Relaxed structures: HfTi4C2N3

Films of HfTi4C2N3 with (110) faces were cut to different thicknesses. Each has the bulk's composition, and bare surfaces. The in-plane lattice was held at the bulk's, and all atoms relaxed.

HfTi4C2N3 (I4mm), relaxed in r2SCAN+D3(BJ)-ATM:
{"group": "I4mm", "cell": {"a": 3.063, "c": 21.72}, "sites": [["C", "2a", 0, 0, 0.1021], ["C", "2a", 0, 0, 0.5028], ["Hf", "2a", 0, 0, 0.4006], ["N", "2a", 0, 0, 0.2968], ["N", "2a", 0, 0, 0.7001], ["N", "2a", 0, 0, 0.897], ["Ti", "2a", 0, 0, 0.0062], ["Ti", "2a", 0, 0, 0.1983], ["Ti", "2a", 0, 0, 0.6025], ["Ti", "2a", 0, 0, 0.7937]]}

The (110) surface of HfTi4C2N3 (I4mm), 4.3 Å film, relaxed in r2SCAN:
20
Lattice="4.3419 0 0 -2.171 10.8874 0 0 0 15.156" pbc="T T F"
C 0 8.67 6.45
C 2.171 10.839 6.433
Hf 0 2.167 6.488
N 0 4.416 6.456
N 2.171 6.527 6.476
N 2.171 2.254 6.573
Ti 0 6.571 6.607
Ti 2.171 8.638 6.578
Ti 0 10.74 6.599
Ti 2.171 4.503 6.65
Ti 0 4.503 8.506
Ti 2.171 6.571 8.549
N 0 2.254 8.583
Ti 0 8.638 8.578
Ti 2.171 10.74 8.557
Hf 2.171 2.167 8.668
N 2.171 4.416 8.701
N 0 6.527 8.68
C 2.171 8.67 8.706
C 0 10.839 8.723

The (110) surface of HfTi4C2N3 (I4mm), 4.3 Å film, relaxed in PBEsol:
20
Lattice="4.3136 0 0 -2.1568 10.802 0 0 0 15.156" pbc="T T F"
C 2.157 10.748 6.439
Hf 0 2.154 6.498
N 0 4.386 6.461
N 2.157 6.477 6.478
C 0 8.607 6.458
N 2.157 2.225 6.553
Ti 0 6.511 6.616
Ti 2.157 8.573 6.585
Ti 0 10.679 6.604
Ti 2.157 4.452 6.65
Ti 0 4.452 8.506
Ti 2.157 6.511 8.54
N 0 2.225 8.603
Ti 0 8.573 8.571
Ti 2.157 10.679 8.552
Hf 2.157 2.154 8.658
N 2.157 4.386 8.695
N 0 6.477 8.678
C 2.157 8.607 8.698
C 0 10.748 8.717

The (110) surface of HfTi4C2N3 (I4mm), 6.5 Å film, relaxed in r2SCAN:
30
Lattice="4.3419 0 0 -2.171 10.8874 0 0 0 17.312" pbc="T T F"
N 2.171 2.284 6.432
C 2.171 10.834 6.418
Hf 0 2.161 6.496
N 0 4.425 6.498
N 2.171 6.506 6.512
C 0 8.666 6.45
Ti 2.171 8.654 6.595
Ti 0 10.753 6.581
Ti 2.171 4.482 6.673
Ti 0 6.573 6.659
Hf 2.171 2.138 8.656
N 0 2.202 8.656
Ti 0 4.446 8.656
N 2.171 4.414 8.656
N 0 6.543 8.656
Ti 2.171 6.581 8.656
Ti 0 8.682 8.656
C 2.171 8.682 8.656
C 0 10.821 8.656
Ti 2.171 10.789 8.656
Ti 2.171 4.482 10.639
Ti 0 6.573 10.653
Ti 2.171 8.654 10.717
Ti 0 10.753 10.731
Hf 0 2.161 10.816
N 0 4.425 10.814
N 2.171 6.506 10.8
N 2.171 2.284 10.88
C 0 8.666 10.862
C 2.171 10.834 10.894

The (110) surface of HfTi4C2N3 (I4mm), 6.5 Å film, relaxed in PBEsol:
30
Lattice="4.3136 0 0 -2.1568 10.802 0 0 0 17.312" pbc="T T F"
N 2.157 2.244 6.421
C 2.157 10.74 6.441
Hf 0 2.153 6.517
N 0 4.395 6.502
N 2.157 6.46 6.521
C 0 8.603 6.469
Ti 2.157 8.586 6.609
Ti 0 10.694 6.594
Ti 2.157 4.434 6.68
Ti 0 6.511 6.673
Hf 2.157 2.133 8.656
N 0 2.182 8.656
Ti 0 4.401 8.656
N 2.157 4.384 8.656
N 0 6.492 8.656
Ti 2.157 6.522 8.656
Ti 0 8.614 8.656
C 2.157 8.615 8.656
C 0 10.736 8.656
Ti 2.157 10.717 8.656
Ti 2.157 4.434 10.632
Ti 0 6.511 10.639
Ti 2.157 8.586 10.703
Ti 0 10.694 10.718
Hf 0 2.153 10.795
N 0 4.395 10.81
N 2.157 6.46 10.791
C 0 8.603 10.843
N 2.157 2.244 10.891
C 2.157 10.74 10.871

The (110) surface of HfTi4C2N3 (I4mm), 8.6 Å film, relaxed in r2SCAN:
40
Lattice="4.3419 0 0 -2.171 10.8874 0 0 0 19.468" pbc="T T F"
N 2.171 2.281 6.421
C 2.171 10.824 6.399
Hf 0 2.164 6.467
N 0 4.44 6.524
C 0 8.652 6.455
N 2.171 6.507 6.55
Ti 2.171 8.651 6.6
Ti 0 10.75 6.565
Ti 2.171 4.487 6.681
Ti 0 6.573 6.682
N 0 2.202 8.562
N 2.171 4.415 8.627
N 0 6.542 8.636
C 2.171 8.682 8.634
C 0 10.83 8.619
Hf 2.171 2.151 8.66
Ti 0 4.427 8.73
Ti 2.171 6.58 8.731
Ti 0 8.7 8.694
Ti 2.171 10.79 8.665
Ti 2.171 4.427 10.738
Ti 0 6.58 10.737
Hf 0 2.151 10.808
N 0 4.415 10.841
N 2.171 6.542 10.832
C 0 8.682 10.834
Ti 2.171 8.7 10.774
Ti 0 10.79 10.803
C 2.171 10.83 10.849
N 2.171 2.202 10.906
Ti 0 4.487 12.787
Ti 2.171 6.573 12.786
N 2.171 4.44 12.944
N 0 6.507 12.918
Ti 0 8.651 12.868
Ti 2.171 10.75 12.903
Hf 2.171 2.164 13.001
N 0 2.281 13.047
C 2.171 8.652 13.013
C 0 10.824 13.069

The (110) surface of HfTi4C2N3 (I4mm), 8.6 Å film, relaxed in PBEsol:
40
Lattice="4.3136 0 0 -2.1568 10.802 0 0 0 19.468" pbc="T T F"
N 2.157 2.245 6.425
C 2.157 10.732 6.427
Hf 0 2.153 6.49
N 0 4.407 6.538
C 0 8.591 6.479
N 2.157 6.462 6.565
Ti 2.157 8.582 6.622
Ti 0 10.688 6.588
Ti 2.157 4.441 6.696
Ti 0 6.515 6.702
N 0 2.181 8.572
N 2.157 4.384 8.636
N 0 6.492 8.648
C 2.157 8.616 8.646
C 0 10.742 8.631
Hf 2.157 2.141 8.67
Ti 0 4.388 8.732
Ti 2.157 6.522 8.736
Ti 0 8.627 8.698
Ti 2.157 10.716 8.671
Ti 2.157 4.388 10.736
Ti 0 6.522 10.732
Hf 0 2.141 10.798
N 0 4.384 10.832
N 2.157 6.492 10.82
C 0 8.616 10.822
Ti 2.157 8.627 10.77
Ti 0 10.716 10.797
C 2.157 10.742 10.837
N 2.157 2.181 10.896
Ti 0 4.441 12.772
Ti 2.157 6.515 12.766
Ti 0 8.582 12.846
N 2.157 4.407 12.93
N 0 6.462 12.903
Ti 2.157 10.688 12.88
N 0 2.245 13.043
Hf 2.157 2.153 12.978
C 2.157 8.591 12.989
C 0 10.732 13.041

The (110) surface of HfTi4C2N3 (I4mm), 8.6 Å film, relaxed in r2SCAN+D3(BJ)-ATM:
40
Lattice="4.3325 0 0 -2.1662 10.8609 0 0 0 19.468" pbc="T T F"
N 2.166 2.274 6.423
C 2.166 10.797 6.403
Hf 0 2.159 6.471
N 0 4.43 6.527
C 0 8.632 6.459
N 2.166 6.492 6.553
Ti 2.166 8.63 6.605
Ti 0 10.727 6.57
Ti 2.166 4.474 6.685
Ti 0 6.557 6.686
N 0 2.196 8.564
N 2.166 4.404 8.629
N 0 6.525 8.639
C 2.166 8.661 8.637
C 0 10.804 8.622
Hf 2.166 2.147 8.663
Ti 0 4.415 8.732
Ti 2.166 6.563 8.733
Ti 0 8.678 8.696
Ti 2.166 10.766 8.668
Ti 2.166 4.415 10.736
Ti 0 6.563 10.735
Hf 0 2.147 10.805
N 0 4.404 10.839
N 2.166 6.525 10.829
C 0 8.661 10.831
Ti 2.166 8.678 10.772
Ti 0 10.766 10.8
C 2.166 10.804 10.846
N 2.166 2.196 10.904
Ti 0 4.474 12.784
Ti 2.166 6.557 12.782
N 2.166 4.43 12.941
N 0 6.492 12.915
Ti 0 8.63 12.863
Ti 2.166 10.727 12.898
Hf 2.166 2.159 12.997
N 0 2.274 13.045
C 2.166 8.632 13.009
C 0 10.797 13.065
